Crystal record: Pt5AlSn (P4/mmm)

This crystal was modelled from Pt5AlSi (P4/mmm) by replacing Si by Sn.

The geometry is from r2SCAN (our DFT code, 500 eV cutoff) under symmetry constraints. Values from the hybrid HSE06 (our DFT code), PBEsol (our DFT code) and the machine-learned potential PET-OMat-S follow a separate relaxation.

Computing times, on virtual CPUs of a shared AMD EPYC server
Method | k-points | One run
r2SCAN (our DFT code) | 9×9×5 | 39 s on 1 CPU
r2SCAN (GPAW) | 9×9×5 | not given
PBEsol (our DFT code) | 9×9×5 | 20 s on 1 CPU
r2SCAN+SOC (our DFT code) | 9×9×5 | 59 s on 1 CPU
MS-PBEl (VASP) | 9×9×5 | not given
HSE06 (our DFT code) | 7×7×4 | 32 s on 4 CPUs
PET-OMat-S | n/a | under 1 s on 1 CPU
One run is the wall time to compute the 7-atom cell from scratch, at fixed geometry with those k-points, plus any analysis of its bands, orbitals and charges, which differs between methods.

HSE06 tends to make a metal's bands too wide and its moments too large, so a GGA is often nearer to measurement. The density of states is a broadened average over interpolated bands, and can be 20% or more from the value at the Fermi level itself.

data_Pt5AlSn
_symmetry_space_group_name_H-M 'P4/mmm'
_symmetry_Int_Tables_number 123
_cell_length_a 3.93
_cell_length_b 3.93
_cell_length_c 7.574
_cell_angle_alpha 90
_cell_angle_beta 90
_cell_angle_gamma 90
loop_
_atom_site_label
_atom_site_fract_x
_atom_site_fract_y
_atom_site_fract_z
Al1 0.5 0.5 0
Sn1 0 0 0.5
Pt1 0 0 0
Pt2 0 0.5 0.2506

Property | Method and value
Formation energy (eV/atom) | r2SCAN gives −0.577, HSE06 gives −0.696, PBEsol gives −0.541, PET-OMat-S gives −0.543
Volume per atom (Å³) | r2SCAN gives 16.72, HSE06 gives 16.60, PBEsol gives 16.51, PET-OMat-S gives 17.15
Bulk modulus (GPa) | HSE06 gives 201, PBEsol gives 203, PET-OMat-S gives 170
Density of states at E_F (states/eV per atom) | r2SCAN gives 0.43, HSE06 gives 0.32, PBEsol gives 0.45
Shear modulus (GPa) | HSE06 gives 76, PBEsol gives 79, PET-OMat-S gives 64
Debye temperature from elasticity (K) | HSE06 gives 285, PBEsol gives 290, PET-OMat-S gives 263

It has no band gap in r2SCAN, and the states at the Fermi level are mainly Pt d. It has none in HSE06 either.

At 0 K, PBEsol finds no imaginary vibration at the zone centre, though PET-OMat-S finds a vibration that is very soft or unstable.